Tetragonal Ti2TaWN2 from first principles

The starting structure is that of TaMoN (P4/nmm), with Mo replaced by Ti and half of the Ta replaced by W in one ordered arrangement.

VASP relaxed the cell in PBEsol, with PBE PAW potentials (N, Ti_sv, Ta_pv, W_sv), a 520 eV cutoff, Gaussian smearing of 0.1 eV. A copy was also relaxed with the machine-learned potential PET-MAD-S 1.6.

Computing times, on virtual CPUs of a shared server
Method | k-points | One run
PBEsol (VASP) | 11×11×5 | 1.9 min on 1 CPU
PET-MAD-S 1.6 | n/a | under 1 s on 1 CPU
One run is the wall time to compute the 6-atom cell from scratch, at fixed geometry with those k-points, plus any analysis of its bands, orbitals and charges, which differs between methods.

The density of states is a broadened average over interpolated bands, and can be 20% or more from the value at the Fermi level itself.

The crystal is tetragonal (P4mm). Its primitive cell in JSON:
{"lattice_angstrom": [[3.0523, 0.0, 0.0], [0.0, 3.0523, 0.0], [0.0, 0.0, 7.7501]], "species": ["N", "N", "Ti", "Ti", "Ta", "W"], "fractional": [[0.0, 0.0, 0.3731], [0.5, 0.5, 0.625], [0.5, 0.5, 0.9053], [0.0, 0.0, 0.1048], [0.0, 0.0, 0.6581], [0.5, 0.5, 0.3337]]}

At 0 K, PBEsol finds no imaginary vibration at the zone centre, though PET-MAD-S 1.6 finds it unstable, with imaginary vibration in a supercell of 24 atoms (down to 120i cm⁻¹).

Property | Method and value
Formation energy (eV/atom) | PBEsol gives −0.663, PET-MAD-S 1.6 gives −0.624
Volume per atom (Å³) | PBEsol gives 12.03, PET-MAD-S 1.6 gives 12.24
Bulk modulus (GPa) | PBEsol gives 239, PET-MAD-S 1.6 gives 191
Density of states at E_F (states/eV per atom) | PBEsol gives 0.78
Shear modulus (GPa) | PBEsol gives 115, PET-MAD-S 1.6 gives 83
Highest phonon at Γ (cm⁻¹) | PBEsol gives 592, PET-MAD-S 1.6 gives 556

It has no band gap in PBEsol, and the states at the Fermi level are mainly Ti d and W d.